Relaxed structures: Mo4Se7Te

Biaxial strain was applied to Mo4Se7Te in the (001) plane. Positive strain is tensile. Indices refer to the conventional cell of the ordered crystal (Pm). On the hexagonal axes of the simpler crystal in which Se and Te aren't told apart, (001) is of the type {0001}. The atoms and the rest of the lattice relaxed, so that the only stress is the imposed one.

Mo4Se7Te (Pm), +1.5% biaxial strain in the (001) plane, relaxed in PBE+D3(BJ) (GPAW):
{"group": "Pm", "cell": {"a": 5.799, "b": 3.351, "c": 12.791, "beta": 90.02}, "sites": [["Mo", "1a", 0.1711, 0, 0.7558], ["Mo", "1a", 0.8338, 0, 0.2476], ["Mo", "1b", 0.3331, 0.5, 0.2469], ["Mo", "1b", 0.662, 0.5, 0.7564], ["Se", "1a", 0.1662, 0, 0.1182], ["Se", "1a", 0.1683, 0, 0.3763], ["Se", "1a", 0.8345, 0, 0.8828], ["Se", "1b", 0.3319, 0.5, 0.8858], ["Se", "1b", 0.3331, 0.5, 0.6261], ["Se", "1b", 0.6655, 0.5, 0.3759], ["Se", "1b", 0.6672, 0.5, 0.1183], ["Te", "1a", 0.8334, 0, 0.6101]]}

Mo4Se7Te (Pm), +3% biaxial strain in the (001) plane, relaxed in PBE+D3(BJ) (GPAW):
{"group": "Pm", "cell": {"a": 5.884, "b": 3.4, "c": 12.713, "beta": 90.01}, "sites": [["Mo", "1a", 0.1716, 0, 0.7557], ["Mo", "1a", 0.8338, 0, 0.2476], ["Mo", "1b", 0.3331, 0.5, 0.247], ["Mo", "1b", 0.6614, 0.5, 0.7563], ["Se", "1a", 0.1663, 0, 0.1187], ["Se", "1a", 0.1682, 0, 0.3759], ["Se", "1a", 0.8345, 0, 0.882], ["Se", "1b", 0.3318, 0.5, 0.8854], ["Se", "1b", 0.3332, 0.5, 0.6265], ["Se", "1b", 0.6656, 0.5, 0.3755], ["Se", "1b", 0.6673, 0.5, 0.1188], ["Te", "1a", 0.8333, 0, 0.6107]]}

Mo4Se7Te (Pm), +4.5% biaxial strain in the (001) plane, relaxed in PBE+D3(BJ) (GPAW):
{"group": "Pm", "cell": {"a": 5.97, "b": 3.45, "c": 12.638, "beta": 90.01}, "sites": [["Mo", "1a", 0.1721, 0, 0.7556], ["Mo", "1a", 0.8337, 0, 0.2476], ["Mo", "1b", 0.3331, 0.5, 0.247], ["Mo", "1b", 0.661, 0.5, 0.7563], ["Se", "1a", 0.1663, 0, 0.1192], ["Se", "1a", 0.168, 0, 0.3755], ["Se", "1a", 0.8346, 0, 0.8813], ["Se", "1b", 0.3317, 0.5, 0.8849], ["Se", "1b", 0.3333, 0.5, 0.6268], ["Se", "1b", 0.6656, 0.5, 0.3751], ["Se", "1b", 0.6672, 0.5, 0.1193], ["Te", "1a", 0.8333, 0, 0.6113]]}

Mo4Se7Te (Pm), +4.5% biaxial strain in the (001) plane, other dimensions held, relaxed in PBE+D3(BJ) (GPAW):
{"group": "Pm", "cell": {"a": 5.97, "b": 3.45, "c": 12.87, "beta": 90.02}, "sites": [["Mo", "1a", 0.172, 0, 0.7556], ["Mo", "1a", 0.8337, 0, 0.2475], ["Mo", "1b", 0.3331, 0.5, 0.247], ["Mo", "1b", 0.6611, 0.5, 0.7562], ["Se", "1a", 0.1663, 0, 0.1212], ["Se", "1a", 0.1679, 0, 0.3733], ["Se", "1a", 0.8346, 0, 0.8793], ["Se", "1b", 0.3318, 0.5, 0.8829], ["Se", "1b", 0.3332, 0.5, 0.6291], ["Se", "1b", 0.6659, 0.5, 0.373], ["Se", "1b", 0.6671, 0.5, 0.1214], ["Te", "1a", 0.8333, 0, 0.6134]]}
